Relaxed structures: W2MoO9

Hydrostatic pressure was applied to W2MoO9. The atoms and the lattice relaxed at each pressure.

W2MoO9 (P4/mmm), at 1.5 GPa, relaxed in PBE (VASP):
{"group": "P4/mmm", "cell": {"a": 3.821, "c": 11.463}, "sites": [["Mo", "1a", 0, 0, 0], ["O", "1b", 0, 0, 0.5], ["O", "2f", 0, 0.5, 0], ["O", "2g", 0, 0, 0.1662], ["O", "4i", 0, 0.5, 0.3329], ["W", "2g", 0, 0, 0.3329]]}

W2MoO9 (P4/mmm), at 3 GPa, relaxed in PBE (VASP):
{"group": "P4/mmm", "cell": {"a": 3.813, "c": 11.438}, "sites": [["Mo", "1a", 0, 0, 0], ["O", "1b", 0, 0, 0.5], ["O", "2f", 0, 0.5, 0], ["O", "2g", 0, 0, 0.1661], ["O", "4i", 0, 0.5, 0.3329], ["W", "2g", 0, 0, 0.3329]]}

W2MoO9 (P4/mmm), at 6 GPa, relaxed in PBE (VASP):
{"group": "P4/mmm", "cell": {"a": 3.798, "c": 11.391}, "sites": [["Mo", "1a", 0, 0, 0], ["O", "1b", 0, 0, 0.5], ["O", "2f", 0, 0.5, 0], ["O", "2g", 0, 0, 0.1661], ["O", "4i", 0, 0.5, 0.3328], ["W", "2g", 0, 0, 0.3329]]}
